Relaxed structures: PuSb

Films of PuSb were cut with (001) or (110) faces. Each has the bulk's composition, and bare surfaces. The in-plane lattice was held at the bulk's, and all atoms relaxed.

PuSb (Fm-3m), spin-polarized, relaxed in PBEsol (VASP):
{"group": "Fm-3m", "cell": {"a": 6.135}, "sites": [["Pu", "4a", 0, 0, 0], ["Sb", "4b", 0, 0, 0.5]]}

PuSb (Fm-3m), spin-polarized, relaxed in optPBE-vdW (VASP):
{"group": "Fm-3m", "cell": {"a": 6.291}, "sites": [["Pu", "4a", 0, 0, 0], ["Sb", "4b", 0, 0, 0.5]]}

PuSb (Fm-3m), spin-polarized, relaxed in r2SCAN (our DFT code):
{"group": "Fm-3m", "cell": {"a": 6.326}, "sites": [["Pu", "4a", 0, 0, 0], ["Sb", "4b", 0, 0, 0.5]]}

The (001) surface of PuSb (Fm-3m), 12.3 Å film, spin-polarized, relaxed in optPBE-vdW (VASP):
8
Lattice="4.4485 0 0 0 4.4485 0 0 0 22.2339" pbc="T T F"
Sb 0 0 6.252
Pu 2.224 2.224 6.534
Pu 0 0 9.464
Sb 2.224 2.224 9.625
Sb 0 0 12.609
Pu 2.224 2.224 12.77
Pu 0 0 15.7
Sb 2.224 2.224 15.982

The (110) surface of PuSb (Fm-3m), 10.9 Å film, spin-polarized, relaxed in PBEsol (VASP):
10
Lattice="4.3377 0 0 0 6.1345 0 0 0 21.7058" pbc="T T F"
Sb 2.169 0 6.446
Pu 2.169 3.067 6.63
Pu 0 0 8.638
Sb 0 3.067 8.702
Sb 2.169 0 10.853
Pu 2.169 3.067 10.853
Sb 0 3.067 13.004
Pu 0 0 13.067
Pu 2.169 3.067 15.076
Sb 2.169 0 15.26
